Relaxed structures: Nb2AlC

Biaxial strain was applied to Nb2AlC in the (10-10) plane. Positive strain is tensile. Indices refer to the conventional cell of the ordered crystal (P63/mmc). The atoms and the rest of the lattice relaxed, so that the only stress is the imposed one.

Nb2AlC (P63/mmc), -1.5% biaxial strain in the (10-10) plane, relaxed in PBEsol:
{"group": "Cmcm", "cell": {"a": 3.044, "b": 5.409, "c": 13.638}, "sites": [["Al", "4c", 0, 0.3393, 0.25], ["C", "4a", 0, 0, 0], ["Nb", "8f", 0, 0.332, 0.5899]]}

Nb2AlC (P63/mmc), -1.5% biaxial strain in the (10-10) plane, relaxed in r2SCAN:
{"group": "Cmcm", "cell": {"a": 3.057, "b": 5.434, "c": 13.74}, "sites": [["Al", "4c", 0, 0.3393, 0.25], ["C", "4a", 0, 0, 0], ["Nb", "8f", 0, 0.3321, 0.5903]]}

Nb2AlC (P63/mmc), -3% biaxial strain in the (10-10) plane, relaxed in PBEsol:
{"group": "Cmcm", "cell": {"a": 2.998, "b": 5.474, "c": 13.431}, "sites": [["Al", "4c", 0, 0.3457, 0.25], ["C", "4a", 0, 0, 0], ["Nb", "8f", 0, 0.3306, 0.5906]]}

Nb2AlC (P63/mmc), -3% biaxial strain in the (10-10) plane, relaxed in r2SCAN:
{"group": "Cmcm", "cell": {"a": 3.01, "b": 5.498, "c": 13.531}, "sites": [["Al", "4c", 0, 0.3455, 0.25], ["C", "4a", 0, 0, 0], ["Nb", "8f", 0, 0.3309, 0.591]]}

Nb2AlC (P63/mmc), -4.5% biaxial strain in the (10-10) plane, relaxed in PBEsol:
{"group": "Cmcm", "cell": {"a": 2.951, "b": 5.543, "c": 13.223}, "sites": [["Al", "4c", 0, 0.3523, 0.25], ["C", "4a", 0, 0, 0], ["Nb", "8f", 0, 0.3295, 0.5914]]}

Nb2AlC (P63/mmc), -4.5% biaxial strain in the (10-10) plane, relaxed in r2SCAN:
{"group": "Cmcm", "cell": {"a": 2.964, "b": 5.569, "c": 13.322}, "sites": [["Al", "4c", 0, 0.352, 0.25], ["C", "4a", 0, 0, 0], ["Nb", "8f", 0, 0.3299, 0.5918]]}

Nb2AlC (P63/mmc), -4.5% biaxial strain in the (10-10) plane, other dimensions held, relaxed in PBEsol:
{"group": "Cmcm", "cell": {"a": 2.951, "b": 5.353, "c": 13.223}, "sites": [["Al", "4c", 0, 0.3456, 0.25], ["C", "4a", 0, 0, 0], ["Nb", "8f", 0, 0.3302, 0.5922]]}

Nb2AlC (P63/mmc), -4.5% biaxial strain in the (10-10) plane, other dimensions held, relaxed in r2SCAN:
{"group": "Cmcm", "cell": {"a": 2.964, "b": 5.375, "c": 13.322}, "sites": [["Al", "4c", 0, 0.3455, 0.25], ["C", "4a", 0, 0, 0], ["Nb", "8f", 0, 0.3304, 0.5924]]}
